Relaxed structures: ScAg

In ScAg, every Ag atom was replaced by Mg or Ru. Each began in the structure of ScAg, and the atoms and the lattice relaxed within its symmetry.

ScAg (Pm-3m), relaxed in r2SCAN+SOC (VASP):
{"group": "Pm-3m", "cell": {"a": 3.417}, "sites": [["Ag", "1a", 0, 0, 0], ["Sc", "1b", 0.5, 0.5, 0.5]]}

ScMg (Pm-3m), relaxed in r2SCAN+SOC (VASP):
{"group": "Pm-3m", "cell": {"a": 3.598}, "sites": [["Mg", "1a", 0, 0, 0], ["Sc", "1b", 0.5, 0.5, 0.5]]}

ScRu (Pm-3m), relaxed in r2SCAN+SOC (VASP):
{"group": "Pm-3m", "cell": {"a": 3.202}, "sites": [["Ru", "1a", 0, 0, 0], ["Sc", "1b", 0.5, 0.5, 0.5]]}

ScMg (Pm-3m), held on the lattice of ScAg, relaxed in PBEsol (VASP):
{"group": "Pm-3m", "cell": {"a": 3.383}, "sites": [["Mg", "1a", 0, 0, 0], ["Sc", "1b", 0.5, 0.5, 0.5]]}

ScMg (Pm-3m), held on the lattice of ScAg, relaxed in LDA (Quantum ESPRESSO):
{"group": "Pm-3m", "cell": {"a": 3.332}, "sites": [["Mg", "1a", 0, 0, 0], ["Sc", "1b", 0.5, 0.5, 0.5]]}

ScMg (Pm-3m), held on the lattice of ScAg, relaxed in r2SCAN+SOC (VASP):
{"group": "Pm-3m", "cell": {"a": 3.417}, "sites": [["Mg", "1a", 0, 0, 0], ["Sc", "1b", 0.5, 0.5, 0.5]]}
